Relaxed structures: Pb4SnSe2Te3

Biaxial strain was applied to Pb4SnSe2Te3 in the (0001) plane. Positive strain is tensile. Indices refer to the conventional cell of the ordered crystal (R-3m). The atoms and the rest of the lattice relaxed, so that the only stress is the imposed one.

Pb4SnSe2Te3 (R-3m), relaxed in HSE06 (VASP):
{"group": "R-3m", "cell": {"a": 4.484, "c": 54.945}, "sites": [["Pb", "6c", 0, 0, 0.2019], ["Pb", "6c", 0, 0, 0.3942], ["Se", "6c", 0, 0, 0.3037], ["Sn", "3a", 0, 0, 0], ["Te", "3b", 0, 0, 0.5], ["Te", "6c", 0, 0, 0.0963]]}

Pb4SnSe2Te3 (R-3m), +0.75% biaxial strain in the (0001) plane, relaxed in HSE06 (VASP):
{"group": "R-3m", "cell": {"a": 4.518, "c": 54.525}, "sites": [["Pb", "6c", 0, 0, 0.2019], ["Pb", "6c", 0, 0, 0.3941], ["Se", "6c", 0, 0, 0.3037], ["Sn", "3a", 0, 0, 0], ["Te", "3b", 0, 0, 0.5], ["Te", "6c", 0, 0, 0.0963]]}

Pb4SnSe2Te3 (R-3m), +0.75% biaxial strain in the (0001) plane, relaxed in PBEsol (VASP):
{"group": "R-3m", "cell": {"a": 4.47, "c": 53.9}, "sites": [["Pb", "6c", 0, 0, 0.202], ["Pb", "6c", 0, 0, 0.3938], ["Se", "6c", 0, 0, 0.3039], ["Sn", "3a", 0, 0, 0], ["Te", "3b", 0, 0, 0.5], ["Te", "6c", 0, 0, 0.096]]}

Pb4SnSe2Te3 (R-3m), +0.75% biaxial strain in the (0001) plane, relaxed in r2SCAN (VASP):
{"group": "R-3m", "cell": {"a": 4.532, "c": 54.641}, "sites": [["Pb", "6c", 0, 0, 0.202], ["Pb", "6c", 0, 0, 0.394], ["Se", "6c", 0, 0, 0.3038], ["Sn", "3a", 0, 0, 0], ["Te", "3b", 0, 0, 0.5], ["Te", "6c", 0, 0, 0.0961]]}

Pb4SnSe2Te3 (R-3m), +1.5% biaxial strain in the (0001) plane, relaxed in HSE06 (VASP):
{"group": "R-3m", "cell": {"a": 4.552, "c": 54.116}, "sites": [["Pb", "6c", 0, 0, 0.2019], ["Pb", "6c", 0, 0, 0.3941], ["Se", "6c", 0, 0, 0.3037], ["Sn", "3a", 0, 0, 0], ["Te", "3b", 0, 0, 0.5], ["Te", "6c", 0, 0, 0.0962]]}

Pb4SnSe2Te3 (R-3m), +1.5% biaxial strain in the (0001) plane, relaxed in PBEsol (VASP):
{"group": "R-3m", "cell": {"a": 4.504, "c": 53.451}, "sites": [["Pb", "6c", 0, 0, 0.202], ["Pb", "6c", 0, 0, 0.3937], ["Se", "6c", 0, 0, 0.3039], ["Sn", "3a", 0, 0, 0], ["Te", "3b", 0, 0, 0.5], ["Te", "6c", 0, 0, 0.096]]}

Pb4SnSe2Te3 (R-3m), +1.5% biaxial strain in the (0001) plane, relaxed in r2SCAN (VASP):
{"group": "R-3m", "cell": {"a": 4.566, "c": 54.216}, "sites": [["Pb", "6c", 0, 0, 0.202], ["Pb", "6c", 0, 0, 0.3939], ["Se", "6c", 0, 0, 0.3038], ["Sn", "3a", 0, 0, 0], ["Te", "3b", 0, 0, 0.5], ["Te", "6c", 0, 0, 0.0961]]}

Pb4SnSe2Te3 (R-3m), +2.25% biaxial strain in the (0001) plane, relaxed in HSE06 (VASP):
{"group": "R-3m", "cell": {"a": 4.585, "c": 53.698}, "sites": [["Pb", "6c", 0, 0, 0.2019], ["Pb", "6c", 0, 0, 0.394], ["Se", "6c", 0, 0, 0.3037], ["Sn", "3a", 0, 0, 0], ["Te", "3b", 0, 0, 0.5], ["Te", "6c", 0, 0, 0.0962]]}

Pb4SnSe2Te3 (R-3m), +2.25% biaxial strain in the (0001) plane, relaxed in PBEsol (VASP):
{"group": "R-3m", "cell": {"a": 4.537, "c": 52.977}, "sites": [["Pb", "6c", 0, 0, 0.2021], ["Pb", "6c", 0, 0, 0.3936], ["Se", "6c", 0, 0, 0.3039], ["Sn", "3a", 0, 0, 0], ["Te", "3b", 0, 0, 0.5], ["Te", "6c", 0, 0, 0.0959]]}

Pb4SnSe2Te3 (R-3m), +2.25% biaxial strain in the (0001) plane, relaxed in r2SCAN (VASP):
{"group": "R-3m", "cell": {"a": 4.6, "c": 53.788}, "sites": [["Pb", "6c", 0, 0, 0.202], ["Pb", "6c", 0, 0, 0.3938], ["Se", "6c", 0, 0, 0.3038], ["Sn", "3a", 0, 0, 0], ["Te", "3b", 0, 0, 0.5], ["Te", "6c", 0, 0, 0.096]]}

Pb4SnSe2Te3 (R-3m), +2.25% biaxial strain in the (0001) plane, other dimensions held, relaxed in HSE06 (VASP):
{"group": "R-3m", "cell": {"a": 4.585, "c": 54.922}, "sites": [["Pb", "6c", 0, 0, 0.2019], ["Pb", "6c", 0, 0, 0.3942], ["Se", "6c", 0, 0, 0.3036], ["Sn", "3a", 0, 0, 0], ["Te", "3b", 0, 0, 0.5], ["Te", "6c", 0, 0, 0.0963]]}

Pb4SnSe2Te3 (R-3m), +2.25% biaxial strain in the (0001) plane, other dimensions held, relaxed in PBEsol (VASP):
{"group": "R-3m", "cell": {"a": 4.537, "c": 54.345}, "sites": [["Pb", "6c", 0, 0, 0.202], ["Pb", "6c", 0, 0, 0.3939], ["Se", "6c", 0, 0, 0.3038], ["Sn", "3a", 0, 0, 0], ["Te", "3b", 0, 0, 0.5], ["Te", "6c", 0, 0, 0.0961]]}

Pb4SnSe2Te3 (R-3m), +2.25% biaxial strain in the (0001) plane, other dimensions held, relaxed in r2SCAN (VASP):
{"group": "R-3m", "cell": {"a": 4.6, "c": 55.065}, "sites": [["Pb", "6c", 0, 0, 0.2019], ["Pb", "6c", 0, 0, 0.394], ["Se", "6c", 0, 0, 0.3037], ["Sn", "3a", 0, 0, 0], ["Te", "3b", 0, 0, 0.5], ["Te", "6c", 0, 0, 0.0961]]}
